Computed properties of AuBiPF (P3m1)

This crystal was derived from AuSbPF (P3m1; itself made from BeO by substitution) by replacing Sb by Bi.

Method
PBE+D3(BJ): plane-wave DFT (Quantum ESPRESSO), gave the structure

Computing times, on virtual CPUs of a shared server
Method | k-points | One run
PBE+D3(BJ) (Quantum ESPRESSO) | 11×11×6 | 2.6 min on 2 CPUs
One run is the wall time to compute the 4-atom cell from scratch, at fixed geometry with those k-points, plus any analysis of its bands, orbitals and charges, which differs between methods.

A machine-learned potential finds that this structure, once disturbed, distorts and gains at least 168 meV per atom. The density of states is a broadened average over interpolated bands, and can be 20% or more from the value at the Fermi level itself. The formation energy's elemental references include orthorhombic P. The Fermi velocity is from interpolated bands, which at times puts it 10 to 20% too low.

Structure
The crystal is trigonal (P3m1). Its primitive cell in extended XYZ format, in Å:
4
Lattice="4.1591 0 0 -2.0796 3.6019 0 0 0 6.0548" pbc="T T T"
F 2.08 1.201 5.624
P 0 2.401 2.488
Bi 0 2.401 5.906
Au 2.08 1.201 2.662

Properties
Property | PBE+D3(BJ)
Formation energy (eV/atom) | −0.395
Volume per atom (Å³) | 22.68
Density of states at E_F (states/eV per atom) | 0.51
Mean Fermi velocity (10⁵ m/s) | 5.3

It has no band gap in PBE+D3(BJ).